Hexagonal Rh3Ni from first principles

Rh3Ni was built from Ru3Ni (P-6m2; itself made from Ru by substitution) by replacing Ru by Rh.

The geometry is from PBEsol (VASP, 500 eV cutoff) under symmetry constraints. Values from the machine-learned potential PET-OMAD-S and LDA (ABINIT) follow a separate relaxation.

Computing times, on virtual CPUs of a shared Intel Xeon server
Method | k-points | One run
PBEsol (VASP) | 16×16×5 | not given
LDA (ABINIT) | 16×16×5 | 2.8 min on 12 CPUs
r2SCAN (VASP) | 16×16×5 | not given
PET-OMAD-S | n/a | under 1 s on 1 CPU
One run is the wall time to compute the 4-atom cell from scratch, at fixed geometry with those k-points, plus any analysis of its bands, orbitals and charges, which differs between methods.

The properties listed below are for a state with no moment on Ni. Bulk Rh3Ni was computed without spin, since parallel spins gain little or nothing in it. At its relaxed geometry under PBEsol, an antiparallel start keeps its moments and ends about 15 meV per magnetic atom lower, which may be the k-mesh's error, so whether it is magnetic is left open. The thermal expansion is from quasi-harmonic theory to first order, for the perfect crystal. Against 85 measured crystals, PBEsol's mean coefficient was typically 8% off in insulators and 12% in metals, mostly too low, and one time in ten a quarter off or more. The phonons were computed in supercells, with k-meshes of their own and a smearing of 0.3 eV. The learned potential's expansion is only a rough guide: typically 10% off PBEsol's, and at times a third or more. A metal's electrons add a small part, which the learned potential leaves out. Against 17 measured crystals, PBEsol was typically 15% off along one axis, and one time in ten a third off or more. The c axis is each cell's own axis of highest symmetry.

Hexagonal, P-6m2 (No. 187), with a = 2.663 Å, c = 8.389 Å
Ni 1e (2/3, 1/3, 0)
Rh 2g (0, 0, 0.241), 1f (2/3, 1/3, 1/2)

Method | Formation energy (eV/atom) | Volume per atom (Å³) | Mean linear thermal expansion coefficient at 300 K (10⁻⁶/K) | Thermal expansion coefficient across the c axis at 300 K (10⁻⁶/K)
PBEsol | 0.075 | 12.88 | 8.43 | 7.58
PET-OMAD-S | n/a | 12.81 | 9.79 | 10.38
LDA | 0.081 | 12.60 | n/a | n/a

It has no band gap in PBEsol, and the states at the Fermi level are mainly Rh d and Ni d.

At 0 K, PBEsol finds no imaginary vibration at the zone centre. In PBEsol it is unstable against its elements.